Relaxed structures: BeGeP2

A uniaxial stress strained BeGeP2 along [001]. Positive strain is tensile. Indices refer to the conventional cell of the ordered crystal (I-42d). The atoms and the rest of the lattice relaxed, so that the only stress is the imposed one.

BeGeP2 (I-42d), relaxed in PBEsol (GPAW):
{"group": "I-42d", "cell": {"a": 5.174, "c": 10.392}, "sites": [["Be", "4b", 0, 0, 0.5], ["Ge", "4a", 0, 0, 0], ["P", "8d", 0.2211, 0.75, 0.625]]}

BeGeP2 (I-42d), -3% uniaxial strain along [001], relaxed in PBEsol (GPAW):
{"group": "I-42d", "cell": {"a": 5.219, "c": 10.08}, "sites": [["Be", "4b", 0, 0, 0.5], ["Ge", "4a", 0, 0, 0], ["P", "8d", 0.2216, 0.75, 0.625]]}

BeGeP2 (I-42d), -1.5% uniaxial strain along [001], relaxed in PBEsol (GPAW):
{"group": "I-42d", "cell": {"a": 5.196, "c": 10.236}, "sites": [["Be", "4b", 0, 0, 0.5], ["Ge", "4a", 0, 0, 0], ["P", "8d", 0.2213, 0.75, 0.625]]}

BeGeP2 (I-42d), +1.5% uniaxial strain along [001], relaxed in PBEsol (GPAW):
{"group": "I-42d", "cell": {"a": 5.154, "c": 10.548}, "sites": [["Be", "4b", 0, 0, 0.5], ["Ge", "4a", 0, 0, 0], ["P", "8d", 0.2209, 0.75, 0.625]]}

BeGeP2 (I-42d), +3% uniaxial strain along [001], relaxed in PBEsol (GPAW):
{"group": "I-42d", "cell": {"a": 5.135, "c": 10.704}, "sites": [["Be", "4b", 0, 0, 0.5], ["Ge", "4a", 0, 0, 0], ["P", "8d", 0.2208, 0.75, 0.625]]}

BeGeP2 (I-42d), +3% uniaxial strain along [001], other dimensions held, relaxed in PBEsol (GPAW):
{"group": "I-42d", "cell": {"a": 5.174, "c": 10.704}, "sites": [["Be", "4b", 0, 0, 0.5], ["Ge", "4a", 0, 0, 0], ["P", "8d", 0.2218, 0.75, 0.625]]}
